Monoclinic Mg3SnZn2O6 from first principles

This crystal was built from Mg3CdZn2O6 (Cm; itself made from ZnO by substitution) by replacing Cd by Hg, then replacing Hg by Sn.

The geometry is from PBEsol (VASP, 520 eV cutoff) under symmetry constraints. Single-point runs followed with mBJ (VASP). Values from the machine-learned potential MACE-MPA-0 follow a separate relaxation.

Computing times, on virtual CPUs of a shared server
Method | k-points | One run
PBEsol (VASP) | 10×6×4 | 3.4 min on 4 CPUs
mBJ (VASP) | 10×6×4 | 3.1 min on 8 CPUs
MACE-MPA-0 | n/a | under 1 s on 1 CPU
One run is the wall time to compute the 12-atom cell from scratch, at fixed geometry with those k-points, plus any analysis of its bands, orbitals and charges, which differs between methods.

data_Mg3SnZn2O6
_symmetry_space_group_name_H-M 'Cm'
_symmetry_Int_Tables_number 8
_cell_length_a 17.419
_cell_length_b 3.323
_cell_length_c 5.345
_cell_angle_alpha 90
_cell_angle_beta 91.83
_cell_angle_gamma 90
loop_
_atom_site_label
_atom_site_fract_x
_atom_site_fract_y
_atom_site_fract_z
O1 0.893 0 0.1251
O2 0.442 0 0.6321
O3 0.223 0 0.9529
O4 0.7927 0 0.6132
O5 0.5561 0 0.1465
O6 0.0895 0 0.6655
Mg1 0.8982 0 0.4984
Mg2 0.786 0 0.9878
Mg3 0.1086 0 0.0319
Zn1 0.4484 0 0.0038
Zn2 0.5488 0 0.5173
Sn1 0.2138 0 0.5437

Mg has 4 O at 1.95 to 2.05 Å; Zn has 4 O at 1.96 to 2.04 Å; Sn has 4 O at 2.18 to 2.28 Å.

Property | Method and value
Band gap (eV) | PBEsol gives 1.08, mBJ gives 2.09
Formation energy (eV/atom) | PBEsol gives −2.001, MACE-MPA-0 gives −2.054
Volume per atom (Å³) | PBEsol gives 12.88, MACE-MPA-0 gives 13.40
Harmonic-mean electron mass (m_e) | PBEsol gives 0.436
Harmonic-mean hole mass (m_e) | PBEsol gives 1.95

In PBEsol the gap is indirect; the valence edge is mainly O p, Sn s and Sn p; the conduction edge is mainly O p, O s and Zn s.

At 0 K, MACE-MPA-0 finds almost no stiffness against one strain.